Computed properties of MgSb2F8 (C2/m)

The starting structure is a calculated one from the Alexandria database (agm005867998).

How was it computed?
The geometry is from r2SCAN+D3(BJ) (our DFT code, 500 eV cutoff) under symmetry constraints. Values from the hybrid HSE06+D3(BJ) (our DFT code) and rVV10 (our DFT code) follow a separate relaxation.

Computing times, on virtual CPUs of a shared AMD EPYC server
Method | k-points | One run
r2SCAN+D3(BJ) (our DFT code) | 5×5×5 | 47 s on 1 CPU
r2SCAN+D3(BJ) (VASP) | 5×5×5 | not given
rVV10 (our DFT code) | 5×5×5 | 26 s on 1 CPU
r2SCAN+D4+SOC (our DFT code) | 5×5×5 | 59 s on 2 CPUs
HSE06+D3(BJ) (our DFT code) | 3×3×3 | 44 s on 1 CPU
RS-DDH+SOC (our DFT code) | 3×3×3 | 3.2 min on 2 CPUs
One run is the wall time to compute the 11-atom cell from scratch, at fixed geometry with those k-points, plus any analysis of its bands, orbitals and charges, which differs between methods. One run of RS-DDH+SOC (our DFT code) leaves out the run for its permittivity. Semilocal runs correct the energies, forces and stresses of HSE06+D3(BJ) (our DFT code) for a coarse k-mesh, and a single run's time leaves them out.

Spin-orbit coupling is left out of the properties listed below, though the crystal holds Sb. HSE06+D3(BJ) (our DFT code): In tests on layered crystals, this functional made a layer's own lattice about 1% too small, and put the layers about 3% too close. The HSE06+D3(BJ) k-mesh is coarse, which can put its gap about 0.05 eV off.

What does the calculation predict?
Property | Method and value
Band gap (eV) | r2SCAN+D3(BJ) gives 5.38, HSE06+D3(BJ) gives 6.23, rVV10 gives 4.41
Formation energy (eV/atom) | r2SCAN+D3(BJ) gives −2.836, HSE06+D3(BJ) gives −2.699, rVV10 gives −2.767
Volume per atom (Å³) | r2SCAN+D3(BJ) gives 14.08, HSE06+D3(BJ) gives 14.13, rVV10 gives 14.42
Bulk modulus (GPa) | HSE06+D3(BJ) gives 39, rVV10 gives 50

In r2SCAN+D3(BJ) the gap is indirect; the valence edge is mainly F p and Sb s. The hybrid RS-DDH+SOC in our DFT code disagrees on the band gap, giving 7.90 eV.

What is known of its stability?
At 0 K, r2SCAN+D3(BJ) finds no imaginary vibration at the zone centre, though the machine-learned potential PET-MAD-S 1.6+D3(BJ) finds almost no stiffness against one strain.

Where are the atoms?
The crystal is monoclinic (C2/m). Its primitive cell in extended XYZ format, in Å:
11
Lattice="4.5908 -3.4476 -0.0615 4.5908 3.4476 -0.0615 -1.4295 0 4.9106" pbc="T T T"
F 0.126 0 3.623
F 7.626 0 1.165
F 3.465 0 0.439
F 4.287 0 4.349
F 5.534 -2.079 1.027
F 2.218 2.079 3.76
F 2.218 -2.079 3.76
F 5.534 2.079 1.027
Mg 0 0 0
Sb 2.1 0 3.359
Sb 5.652 0 1.429